Relaxed structures: BaCuNiAs2

In BaCuNiAs2, every As atom was replaced by P or Sb. Each began in the structure of BaCuNiAs2, and the atoms and the lattice relaxed within its symmetry.

BaCuNiAs2 (I-4m2), relaxed in PBE (VASP):
{"group": "I-4m2", "cell": {"a": 4.212, "c": 11.738}, "sites": [["As", "4e", 0, 0, 0.3522], ["Ba", "2a", 0, 0, 0], ["Cu", "2c", 0, 0.5, 0.25], ["Ni", "2d", 0, 0.5, 0.75]]}

BaCuNiSb2 (I-4m2), held on the lattice of BaCuNiAs2, relaxed in PBE (VASP):
{"group": "I-4m2", "cell": {"a": 4.212, "c": 11.739}, "sites": [["Ba", "2a", 0, 0, 0], ["Cu", "2c", 0, 0.5, 0.25], ["Ni", "2d", 0, 0.5, 0.75], ["Sb", "4e", 0, 0, 0.3657]]}
